Relaxed structures: Sn2PtS6

In a sheet of Sn2PtS6, every Pt atom was replaced by Zr, Nb or Hf. Each began in the structure of Sn2PtS6, and the atoms and the in-plane lattice relaxed within its symmetry.

A sheet of Sn2PtS6, relaxed in r2SCAN (our DFT code):
9
Lattice="9.5554 -0.0022 0 -0.6887 3.5641 0 0 0 16.0482" pbc="T T F"
S 5.112 0.988 6.537
S 1.569 2.152 6.637
S 7.972 3.389 6.735
Sn 3.062 0.592 8.01
Pt -0.344 1.782 8.024
Sn 5.804 2.97 8.038
S 0.895 0.173 9.313
S 7.298 1.41 9.411
S 3.755 2.574 9.511

A sheet of Sn2PtS6, relaxed in MS0 (VASP):
9
Lattice="9.5413 -0.0024 0 -0.6878 3.5593 0 0 0 16.0482" pbc="T T F"
S 5.115 0.988 6.544
S 1.552 2.146 6.634
S 7.959 3.384 6.76
Sn 3.062 0.592 7.987
Pt -0.344 1.78 8.024
Sn 5.791 2.965 8.062
S 0.895 0.173 9.288
S 7.302 1.411 9.414
S 3.738 2.568 9.504

A sheet of Sn2ZrS6, relaxed in r2SCAN (our DFT code):
9
Lattice="9.7857 0.0209 0 -0.6967 3.6054 0 0 0 16.0359" pbc="T T F"
S 1.777 2.213 6.547
S 5.273 1.019 6.57
S 8.05 3.425 6.569
Sn 3.15 0.609 7.999
Zr -0.348 1.803 8.018
Sn 5.939 3.018 8.037
S 1.039 0.201 9.467
S 7.312 1.413 9.489
S 3.816 2.607 9.465

A sheet of Sn2ZrS6, relaxed in MS0 (VASP):
9
Lattice="9.7965 0.0222 0 -0.697 3.6069 0 0 0 16.0359" pbc="T T F"
S 1.777 2.214 6.537
S 5.287 1.022 6.585
S 8.049 3.426 6.576
Sn 3.154 0.609 7.979
Zr -0.348 1.803 8.018
Sn 5.946 3.02 8.057
S 1.05 0.203 9.46
S 7.323 1.415 9.499
S 3.813 2.607 9.451

A sheet of Sn2NbS6, relaxed in r2SCAN (our DFT code):
9
Lattice="9.8535 0.0857 0 -0.6774 3.5056 0 0 0 16.0199" pbc="T T F"
S 5.251 1.015 6.517
S 1.673 2.142 6.626
S 8.167 3.396 6.578
Nb -0.339 1.753 8.01
Sn 5.993 2.976 7.956
Sn 3.183 0.615 8.064
S 1.009 0.195 9.442
S 7.503 1.45 9.393
S 3.925 2.577 9.503

A sheet of Sn2NbS6, relaxed in MS0 (VASP):
9
Lattice="9.8482 0.0883 0 -0.6761 3.4987 0 0 0 16.0199" pbc="T T F"
S 5.252 1.015 6.524
S 1.672 2.138 6.619
S 8.155 3.39 6.581
Nb -0.338 1.749 8.01
Sn 5.993 2.973 7.967
Sn 3.179 0.614 8.053
S 1.017 0.197 9.439
S 7.5 1.449 9.401
S 3.92 2.572 9.496

A sheet of Sn2HfS6, relaxed in MS0 (VASP):
9
Lattice="9.7417 0.0218 0 -0.6932 3.5873 0 0 0 16.0319" pbc="T T F"
S 1.737 2.196 6.539
S 5.257 1.016 6.579
S 8.027 3.412 6.585
Sn 3.126 0.604 7.978
Hf -0.347 1.794 8.016
Sn 5.922 3.005 8.054
S 1.021 0.197 9.447
S 7.311 1.413 9.493
S 3.791 2.593 9.453

A sheet of Sn2HfS6, held on the lattice of Sn2PtS6, relaxed in r2SCAN (our DFT code):
9
Lattice="9.5519 -0.0029 0 -0.6887 3.5641 0 0 0 16.0482" pbc="T T F"
S 1.709 2.179 6.537
S 5.141 0.993 6.556
S 7.87 3.369 6.557
Sn 3.064 0.592 8.011
Hf -0.344 1.782 8.024
Sn 5.799 2.969 8.037
S 0.993 0.192 9.492
S 7.154 1.382 9.511
S 3.722 2.568 9.493

A sheet of Sn2HfS6, held on the lattice of Sn2PtS6, relaxed in PBEsol (our DFT code):
9
Lattice="9.5088 -0.0029 0 -0.6856 3.5481 0 0 0 16.0482" pbc="T T F"
S 5.124 0.99 6.549
S 1.693 2.167 6.528
S 7.848 3.357 6.551
Sn 3.045 0.588 8.009
Hf -0.343 1.774 8.024
Sn 5.778 2.957 8.04
S 0.975 0.188 9.497
S 7.13 1.378 9.52
S 3.7 2.555 9.499

A sheet of Sn2HfS6, held on the lattice of Sn2PtS6, relaxed in MS0 (VASP):
9
Lattice="9.5417 -0.0025 0 -0.6878 3.5596 0 0 0 16.0482" pbc="T T F"
S 1.701 2.175 6.526
S 5.149 0.995 6.566
S 7.857 3.364 6.57
Sn 3.064 0.592 7.985
Hf -0.344 1.78 8.024
Sn 5.79 2.965 8.063
S 0.997 0.193 9.478
S 7.153 1.382 9.522
S 3.705 2.562 9.482
